Relaxed structures: Ba2Mg2Sb3

A uniaxial stress strained Ba2Mg2Sb3 along [001]. Positive strain is tensile. Indices refer to the conventional cell of the ordered crystal (C2/m). The atoms and the rest of the lattice relaxed, so that the only stress is the imposed one.

Ba2Mg2Sb3 (C2/m), relaxed in PBEsol (VASP):
{"group": "C2/m", "cell": {"a": 17.98, "b": 4.804, "c": 13.387, "beta": 126.34}, "sites": [["Ba", "4i", 0.106, 0, 0.4521], ["Ba", "4i", 0.2333, 0, 0.8345], ["Mg", "4i", 0.0377, 0.5, 0.8147], ["Mg", "4i", 0.0864, 0, 0.1539], ["Sb", "4i", 0.0773, 0.5, 0.6275], ["Sb", "4i", 0.1131, 0, 0.9609], ["Sb", "4i", 0.1553, 0.5, 0.3045]]}

Ba2Mg2Sb3 (C2/m), relaxed in r2SCAN (VASP):
{"group": "C2/m", "cell": {"a": 18.278, "b": 4.84, "c": 13.537, "beta": 126.08}, "sites": [["Ba", "4i", 0.1088, 0, 0.4554], ["Ba", "4i", 0.2329, 0, 0.8348], ["Mg", "4i", 0.0359, 0.5, 0.8152], ["Mg", "4i", 0.085, 0, 0.1521], ["Sb", "4i", 0.0744, 0.5, 0.6273], ["Sb", "4i", 0.1105, 0, 0.9594], ["Sb", "4i", 0.1528, 0.5, 0.2997]]}

Ba2Mg2Sb3 (C2/m), -0.5% uniaxial strain along [001], relaxed in HSE06 (VASP):
{"group": "C2/m", "cell": {"a": 18.212, "b": 4.835, "c": 13.436, "beta": 126.0}, "sites": [["Ba", "4i", 0.1078, 0, 0.4542], ["Ba", "4i", 0.2333, 0, 0.835], ["Mg", "4i", 0.036, 0.5, 0.8148], ["Mg", "4i", 0.0854, 0, 0.1525], ["Sb", "4i", 0.0748, 0.5, 0.6269], ["Sb", "4i", 0.1108, 0, 0.9591], ["Sb", "4i", 0.1533, 0.5, 0.3008]]}

Ba2Mg2Sb3 (C2/m), -0.5% uniaxial strain along [001], relaxed in PBEsol (VASP):
{"group": "C2/m", "cell": {"a": 17.975, "b": 4.811, "c": 13.32, "beta": 126.24}, "sites": [["Ba", "4i", 0.1058, 0, 0.4519], ["Ba", "4i", 0.2335, 0, 0.8346], ["Mg", "4i", 0.0376, 0.5, 0.8147], ["Mg", "4i", 0.0865, 0, 0.1542], ["Sb", "4i", 0.0775, 0.5, 0.6276], ["Sb", "4i", 0.1129, 0, 0.9606], ["Sb", "4i", 0.1553, 0.5, 0.3049]]}

Ba2Mg2Sb3 (C2/m), -0.5% uniaxial strain along [001], relaxed in r2SCAN (VASP):
{"group": "C2/m", "cell": {"a": 18.271, "b": 4.846, "c": 13.468, "beta": 125.97}, "sites": [["Ba", "4i", 0.1086, 0, 0.4553], ["Ba", "4i", 0.2331, 0, 0.835], ["Mg", "4i", 0.0359, 0.5, 0.8151], ["Mg", "4i", 0.085, 0, 0.1522], ["Sb", "4i", 0.0746, 0.5, 0.6275], ["Sb", "4i", 0.1103, 0, 0.9591], ["Sb", "4i", 0.1527, 0.5, 0.3001]]}

Ba2Mg2Sb3 (C2/m), +0.5% uniaxial strain along [001], relaxed in HSE06 (VASP):
{"group": "C2/m", "cell": {"a": 18.229, "b": 4.823, "c": 13.571, "beta": 126.22}, "sites": [["Ba", "4i", 0.1082, 0, 0.4545], ["Ba", "4i", 0.2329, 0, 0.8348], ["Mg", "4i", 0.0361, 0.5, 0.815], ["Mg", "4i", 0.0854, 0, 0.1522], ["Sb", "4i", 0.0744, 0.5, 0.6267], ["Sb", "4i", 0.111, 0, 0.9596], ["Sb", "4i", 0.1534, 0.5, 0.3001]]}

Ba2Mg2Sb3 (C2/m), +0.5% uniaxial strain along [001], relaxed in PBEsol (VASP):
{"group": "C2/m", "cell": {"a": 17.985, "b": 4.798, "c": 13.454, "beta": 126.43}, "sites": [["Ba", "4i", 0.1063, 0, 0.4522], ["Ba", "4i", 0.2331, 0, 0.8344], ["Mg", "4i", 0.0379, 0.5, 0.8148], ["Mg", "4i", 0.0863, 0, 0.1537], ["Sb", "4i", 0.0772, 0.5, 0.6273], ["Sb", "4i", 0.1133, 0, 0.9612], ["Sb", "4i", 0.1553, 0.5, 0.304]]}

Ba2Mg2Sb3 (C2/m), +0.5% uniaxial strain along [001], relaxed in r2SCAN (VASP):
{"group": "C2/m", "cell": {"a": 18.287, "b": 4.835, "c": 13.603, "beta": 126.19}, "sites": [["Ba", "4i", 0.1089, 0, 0.4555], ["Ba", "4i", 0.2327, 0, 0.8347], ["Mg", "4i", 0.036, 0.5, 0.8153], ["Mg", "4i", 0.085, 0, 0.1519], ["Sb", "4i", 0.0742, 0.5, 0.6272], ["Sb", "4i", 0.1106, 0, 0.9596], ["Sb", "4i", 0.1529, 0.5, 0.2994]]}

Ba2Mg2Sb3 (C2/m), +1% uniaxial strain along [001], relaxed in HSE06 (VASP):
{"group": "C2/m", "cell": {"a": 18.238, "b": 4.818, "c": 13.638, "beta": 126.34}, "sites": [["Ba", "4i", 0.1084, 0, 0.4546], ["Ba", "4i", 0.2326, 0, 0.8346], ["Mg", "4i", 0.0361, 0.5, 0.8151], ["Mg", "4i", 0.0854, 0, 0.152], ["Sb", "4i", 0.0742, 0.5, 0.6265], ["Sb", "4i", 0.1112, 0, 0.9598], ["Sb", "4i", 0.1535, 0.5, 0.2998]]}

Ba2Mg2Sb3 (C2/m), +1% uniaxial strain along [001], relaxed in PBEsol (VASP):
{"group": "C2/m", "cell": {"a": 17.99, "b": 4.792, "c": 13.521, "beta": 126.54}, "sites": [["Ba", "4i", 0.1065, 0, 0.4523], ["Ba", "4i", 0.2328, 0, 0.8343], ["Mg", "4i", 0.038, 0.5, 0.8148], ["Mg", "4i", 0.0863, 0, 0.1535], ["Sb", "4i", 0.077, 0.5, 0.6272], ["Sb", "4i", 0.1135, 0, 0.9614], ["Sb", "4i", 0.1553, 0.5, 0.3036]]}

Ba2Mg2Sb3 (C2/m), +1% uniaxial strain along [001], relaxed in r2SCAN (VASP):
{"group": "C2/m", "cell": {"a": 18.296, "b": 4.829, "c": 13.671, "beta": 126.31}, "sites": [["Ba", "4i", 0.1091, 0, 0.4556], ["Ba", "4i", 0.2324, 0, 0.8346], ["Mg", "4i", 0.036, 0.5, 0.8154], ["Mg", "4i", 0.085, 0, 0.1518], ["Sb", "4i", 0.074, 0.5, 0.6271], ["Sb", "4i", 0.1108, 0, 0.9599], ["Sb", "4i", 0.153, 0.5, 0.2991]]}

Ba2Mg2Sb3 (C2/m), +1% uniaxial strain along [001], other dimensions held, relaxed in HSE06 (VASP):
{"group": "C2/m", "cell": {"a": 18.284, "b": 4.828, "c": 13.638, "beta": 126.38}, "sites": [["Ba", "4i", 0.1083, 0, 0.4545], ["Ba", "4i", 0.2328, 0, 0.8347], ["Mg", "4i", 0.0359, 0.5, 0.8151], ["Mg", "4i", 0.0854, 0, 0.152], ["Sb", "4i", 0.0741, 0.5, 0.6266], ["Sb", "4i", 0.111, 0, 0.9596], ["Sb", "4i", 0.1534, 0.5, 0.2997]]}

Ba2Mg2Sb3 (C2/m), +1% uniaxial strain along [001], other dimensions held, relaxed in PBEsol (VASP):
{"group": "C2/m", "cell": {"a": 18.043, "b": 4.804, "c": 13.521, "beta": 126.61}, "sites": [["Ba", "4i", 0.1064, 0, 0.4523], ["Ba", "4i", 0.233, 0, 0.8344], ["Mg", "4i", 0.0378, 0.5, 0.8148], ["Mg", "4i", 0.0863, 0, 0.1535], ["Sb", "4i", 0.0769, 0.5, 0.6273], ["Sb", "4i", 0.1133, 0, 0.9612], ["Sb", "4i", 0.1552, 0.5, 0.3036]]}

Ba2Mg2Sb3 (C2/m), +1% uniaxial strain along [001], other dimensions held, relaxed in r2SCAN (VASP):
{"group": "C2/m", "cell": {"a": 18.342, "b": 4.84, "c": 13.671, "beta": 126.35}, "sites": [["Ba", "4i", 0.1089, 0, 0.4555], ["Ba", "4i", 0.2325, 0, 0.8346], ["Mg", "4i", 0.0358, 0.5, 0.8155], ["Mg", "4i", 0.085, 0, 0.1518], ["Sb", "4i", 0.0739, 0.5, 0.6272], ["Sb", "4i", 0.1106, 0, 0.9597], ["Sb", "4i", 0.1529, 0.5, 0.299]]}
